Relaxed structures: ZnCdTe2

In ZnCdTe2, a fraction x of the Zn atoms was replaced by Hg. Every composition used one cell of 16 atoms with 4 of these sites, and the atoms and the lattice relaxed.

ZnCdTe2 (Fdd2), relaxed in PBEsol (VASP):
{"group": "Fdd2", "cell": {"a": 8.907, "b": 8.908, "c": 12.463}, "sites": [["Cd", "8a", 0, 0, 0.4999], ["Te", "16b", 0.0119, 0.262, 0.375], ["Zn", "8a", 0, 0, 0]]}

ZnHgCd2Te4 (C2), relaxed in PBEsol (VASP):
{"group": "C2", "cell": {"a": 9.046, "b": 12.746, "c": 6.397, "beta": 135.0}, "sites": [["Cd", "2a", 0, 0.5001, 0], ["Cd", "2b", 0, 0.75, 0.5], ["Hg", "2b", 0, 0.2501, 0.5], ["Te", "4c", 0.2374, 0.8804, 0.9986], ["Te", "4c", 0.2386, 0.1195, 0.476], ["Zn", "2a", 0, 0, 0]]}

HgCdTe2 (Fdd2), relaxed in PBEsol (VASP):
{"group": "Fdd2", "cell": {"a": 9.205, "b": 9.209, "c": 13.003}, "sites": [["Cd", "8a", 0, 0, 0.5], ["Hg", "8a", 0, 0, 0.9998], ["Te", "16b", 0.0004, 0.2505, 0.8751]]}
